Monoclinic RuCo2PtSi8 from first principles

This crystal was derived from RuCo2NiSi8 (P2/m; itself made from CoSi2 by substitution) by replacing Ni by Pt.

VASP relaxed the cell in PBEsol, with PBE PAW potentials (Si, Co, Ru_pv, Pt), a 450 eV cutoff, Gaussian smearing of 0.1 eV. A copy was also relaxed with the machine-learned potential MACE-MPA-0.

Computing times, on virtual CPUs of a shared server
Method | k-points | One run
PBEsol (VASP) | 5×9×5 | 2.6 min on 2 CPUs
revTPSS (VASP) | 5×9×5 | 5.8 min on 4 CPUs
MACE-MPA-0 | n/a | under 1 s on 1 CPU
One run is the wall time to compute the 12-atom cell from scratch, at fixed geometry with those k-points, plus any analysis of its bands, orbitals and charges, which differs between methods.

The density of states is a broadened average over interpolated bands, and can be 20% or more from the value at the Fermi level itself. The properties listed below are for a state with no moment on Co. The k-mesh alone can make changes of about 3% in the density of states, so its trend here is hardly resolved.

data_RuCo2PtSi8
_symmetry_space_group_name_H-M 'P2/m'
_symmetry_Int_Tables_number 10
_cell_length_a 6.612
_cell_length_b 3.809
_cell_length_c 6.965
_cell_angle_alpha 90
_cell_angle_beta 108.43
_cell_angle_gamma 90
loop_
_atom_site_label
_atom_site_fract_x
_atom_site_fract_y
_atom_site_fract_z
Si1 0.6201 0.5 0.3398
Si2 0.8753 0.5 0.1208
Si3 0.3689 0 0.112
Si4 0.107 0 0.3418
Co1 0 0 0
Co2 0.5 0.5 0
Pt1 0.5 0 0.5
Ru1 0 0.5 0.5

Method | Formation energy (eV/atom) | Volume per atom (Å³) | Bulk modulus (GPa) | Density of states within 0.4 eV of E_F (states/eV per atom)
PBEsol | −0.502 | 13.87 | n/a | 0.35
MACE-MPA-0 | −0.426 | 14.33 | 165 | n/a

It has no band gap in PBEsol.

At 0 K, MACE-MPA-0 finds no imaginary vibration in a supercell of 24 atoms.